Relaxed structures: PbS

Films of PbS with (110) faces were cut to different thicknesses. Each has the bulk's composition, and bare surfaces. The in-plane lattice was held at the bulk's, and all atoms relaxed.

The (110) surface of PbS (Fm-3m), 4.2 Å film, relaxed in PBEsol (Quantum ESPRESSO):
4
Lattice="4.1744 0 0 0 5.9034 0 0 0 15.0866" pbc="T T F"
Pb 2.087 2.952 6.534
S 2.087 0 6.841
S 0 2.952 8.246
Pb 0 0 8.553

The (110) surface of PbS (Fm-3m), 8.3 Å film, relaxed in PBEsol (Quantum ESPRESSO):
8
Lattice="4.1744 0 0 0 5.9034 0 0 0 19.2598" pbc="T T F"
Pb 2.087 2.952 6.496
S 2.087 0 6.683
S 0 2.952 8.251
Pb 0 0 8.453
Pb 2.087 2.952 10.807
S 2.087 0 11.009
S 0 2.952 12.577
Pb 0 0 12.764

The (110) surface of PbS (Fm-3m), 12.5 Å film, relaxed in PBEsol (Quantum ESPRESSO):
12
Lattice="4.1744 0 0 0 5.9034 0 0 0 23.4331" pbc="T T F"
Pb 2.087 2.952 6.511
S 2.087 0 6.603
S 0 2.952 8.294
Pb 0 0 8.403
Pb 2.087 2.952 10.737
S 2.087 0 10.846
S 0 2.952 12.588
Pb 0 0 12.696
Pb 2.087 2.952 15.03
S 2.087 0 15.139
S 0 2.952 16.83
Pb 0 0 16.922

The (110) surface of PbS (Fm-3m), 16.7 Å film, relaxed in PBEsol (Quantum ESPRESSO):
16
Lattice="4.1744 0 0 0 5.9034 0 0 0 27.6063" pbc="T T F"
Pb 2.087 2.952 6.527
S 2.087 0 6.57
S 0 2.952 8.326
Pb 0 0 8.385
Pb 2.087 2.952 10.72
S 2.087 0 10.778
S 0 2.952 12.616
Pb 0 0 12.675
Pb 2.087 2.952 14.931
S 2.087 0 14.99
S 0 2.952 16.828
Pb 0 0 16.886
Pb 2.087 2.952 19.221
S 2.087 0 19.28
S 0 2.952 21.036
Pb 0 0 21.079
